Relaxed structures: AsSeCl

Sheets with different numbers of (100) layers were taken from layered AsSeCl, stacked as in the bulk. Indices refer to the conventional cell of the ordered crystal (C2/m). Each sheet stands free in vacuum, and its atoms and in-plane lattice relaxed.

AsSeCl (C2/m), relaxed in HSE06+D3 (VASP):
{"group": "C2/m", "cell": {"a": 12.815, "b": 3.717, "c": 6.49, "beta": 100.29}, "sites": [["As", "4i", 0.2466, 0, 0.2285], ["Cl", "4i", 0.1182, 0.5, 0.3452], ["Se", "4i", 0.134, 0, 0.8796]]}

AsSeCl (C2/m), relaxed in r2SCAN+D3(BJ) (our DFT code):
{"group": "C2/m", "cell": {"a": 12.614, "b": 3.72, "c": 6.397, "beta": 100.48}, "sites": [["As", "4i", 0.2475, 0, 0.2319], ["Cl", "4i", 0.1122, 0.5, 0.3493], ["Se", "4i", 0.1305, 0, 0.874]]}

AsSeCl (C2/m), relaxed in PBEsol+D3 (SIESTA):
{"group": "C2/m", "cell": {"a": 12.207, "b": 3.723, "c": 6.388, "beta": 101.45}, "sites": [["As", "4i", 0.2483, 0.5, 0.7633], ["Cl", "4i", 0.1134, 0.5, 0.3598], ["Se", "4i", 0.1207, 0, 0.8667]]}

A sheet of AsSeCl (C2/m), 1 layer, relaxed in HSE06+D3 (VASP):
6
Lattice="6.4695 0 0 0 3.7188 0 0 0 16.3155" pbc="T T F"
Cl 4.61 1.859 6.47
Se 1.189 0 6.707
As 5.629 0 8.083
As 2.156 1.859 8.233
Se 0.126 1.859 9.608
Cl 3.174 0 9.846

A sheet of AsSeCl (C2/m), 1 layer, relaxed in rVV10 (our DFT code):
6
Lattice="6.5556 0 0 0 3.7763 0 0 0 16.3155" pbc="T T F"
Cl 4.521 1.888 6.497
Se 1.2 0 6.623
As 2.203 1.888 8.137
As 5.685 0 8.179
Se 0.132 1.888 9.692
Cl 3.367 0 9.819

A sheet of AsSeCl (C2/m), 1 layer, relaxed in r2SCAN+D3(BJ) (our DFT code):
6
Lattice="6.3732 0 0 0 3.7247 0 0 0 16.3155" pbc="T T F"
Cl 4.5 1.862 6.418
Se 1.197 0 6.695
As 5.521 0 8.087
As 2.147 1.862 8.228
Se 0.098 1.862 9.621
Cl 3.169 0 9.897

A sheet of AsSeCl (C2/m), 1 layer, relaxed in PBEsol+D3 (SIESTA):
6
Lattice="6.3804 0 0 0 3.7129 0 0 0 16.3155" pbc="T T F"
Cl 4.4 1.856 6.52
Se 1.18 0 6.613
As 2.169 1.856 8.135
As 5.508 0 8.181
Se 0.116 1.856 9.703
Cl 3.277 0 9.795

A sheet of AsSeCl (C2/m), 2 layers, relaxed in HSE06+D3 (VASP):
12
Lattice="6.4774 0 0 0 3.7178 0 0 0 22.4211" pbc="T T F"
Cl 4.672 1.859 6.354
Se 1.241 0 6.576
As 5.697 0 7.971
As 2.209 1.859 8.091
Se 0.193 1.859 9.488
Cl 3.253 0 9.708
Cl 5.858 0 12.713
Se 2.44 1.859 12.933
As 0.424 1.859 14.33
As 3.414 0 14.45
Se 1.392 0 15.845
Cl 4.439 1.859 16.067

A sheet of AsSeCl (C2/m), 2 layers, relaxed in rVV10 (our DFT code):
12
Lattice="6.5631 0 0 0 3.7804 0 0 0 22.4211" pbc="T T F"
Cl 4.555 1.89 6.485
Se 1.221 0 6.606
As 2.218 1.89 8.116
As 5.72 0 8.169
Se 0.158 1.89 9.685
Cl 3.395 0 9.806
Cl 5.836 0 12.615
Se 2.51 1.89 12.736
As 3.511 0 14.252
As 0.45 1.89 14.305
Se 1.447 0 15.815
Cl 4.676 1.89 15.936

A sheet of AsSeCl (C2/m), 2 layers, relaxed in r2SCAN+D3(BJ) (our DFT code):
12
Lattice="6.379 0 0 0 3.722 0 0 0 22.4211" pbc="T T F"
Cl 4.558 1.861 6.36
Se 1.249 0 6.619
As 5.588 0 8.037
As 2.199 1.861 8.14
Se 0.165 1.861 9.563
Cl 3.246 0 9.818
Cl 5.727 0 12.603
Se 2.428 1.861 12.858
As 0.394 1.861 14.281
As 3.384 0 14.384
Se 1.344 0 15.802
Cl 4.414 1.861 16.061

A sheet of AsSeCl (C2/m), 2 layers, relaxed in PBEsol+D3 (SIESTA):
12
Lattice="6.3835 0 0 0 3.7173 0 0 0 22.4211" pbc="T T F"
Cl 4.451 1.859 6.569
Se 1.225 0 6.665
As 5.557 0 8.229
As 2.204 1.859 8.186
Cl 3.324 0 9.845
Se 0.156 1.859 9.755
Cl 5.655 0 12.576
Se 2.439 1.859 12.666
As 3.421 0 14.192
As 0.391 1.859 14.235
Se 1.37 0 15.756
Cl 4.527 1.859 15.852

A sheet of AsSeCl (C2/m), 3 layers, relaxed in HSE06+D3 (VASP):
18
Lattice="6.4823 0 0 0 3.7171 0 0 0 28.5267" pbc="T T F"
Cl 4.716 1.859 6.244
Se 1.279 0 6.465
As 5.739 0 7.861
As 2.247 1.859 7.98
Se 0.233 1.859 9.378
Cl 3.294 0 9.597
Cl 5.921 0 12.595
Se 2.494 1.859 12.802
As 0.486 1.859 14.218
As 3.467 0 14.309
Se 1.458 0 15.725
Cl 4.515 1.859 15.932
Cl 0.659 1.859 18.93
Se 3.72 0 19.148
As 1.706 0 20.547
As 4.696 1.859 20.665
Se 2.674 1.859 22.062
Cl 5.719 0 22.282

A sheet of AsSeCl (C2/m), 3 layers, relaxed in rVV10 (our DFT code):
18
Lattice="6.5636 0 0 0 3.7813 0 0 0 28.5267" pbc="T T F"
Cl 4.565 1.891 6.471
Se 1.23 0 6.592
As 2.227 1.891 8.102
As 5.729 0 8.155
Se 0.166 1.891 9.672
Cl 3.404 0 9.793
Cl 5.864 0 12.6
Se 2.531 1.891 12.718
As 3.525 0 14.23
As 0.477 1.891 14.297
Se 1.471 0 15.809
Cl 4.702 1.891 15.927
Cl 0.599 1.891 18.733
Se 3.836 0 18.855
As 1.776 0 20.425
As 4.837 1.891 20.372
Se 2.772 1.891 21.934
Cl 6.001 0 22.056

A sheet of AsSeCl (C2/m), 3 layers, relaxed in r2SCAN+D3(BJ) (our DFT code):
18
Lattice="6.3859 0 0 0 3.7214 0 0 0 28.5267" pbc="T T F"
Cl 4.573 1.861 6.312
Se 1.26 0 6.565
As 5.607 0 7.988
As 2.211 1.861 8.084
Se 0.18 1.861 9.512
Cl 3.265 0 9.76
Cl 5.784 0 12.549
Se 2.48 1.861 12.782
As 0.458 1.861 14.233
As 3.436 0 14.293
Se 1.414 0 15.745
Cl 4.496 1.861 15.978
Cl 0.629 1.861 18.766
Se 3.714 0 19.015
As 1.683 0 20.442
As 4.673 1.861 20.539
Se 2.634 1.861 21.962
Cl 5.706 0 22.214

A sheet of AsSeCl (C2/m), 3 layers, relaxed in PBEsol+D3 (SIESTA):
18
Lattice="6.385 0 0 0 3.7191 0 0 0 28.5267" pbc="T T F"
Cl 4.466 1.86 6.628
Se 1.24 0 6.723
As 2.218 1.86 8.243
As 5.574 0 8.287
Se 0.169 1.86 9.814
Cl 3.338 0 9.901
Cl 5.7 0 12.628
Se 2.483 1.86 12.715
As 3.455 0 14.24
As 0.438 1.86 14.287
Se 1.41 0 15.811
Cl 4.578 1.86 15.899
Cl 0.555 1.86 18.625
Se 3.725 0 18.713
As 4.705 1.86 20.24
As 1.675 0 20.284
Se 2.653 1.86 21.804
Cl 5.812 0 21.899
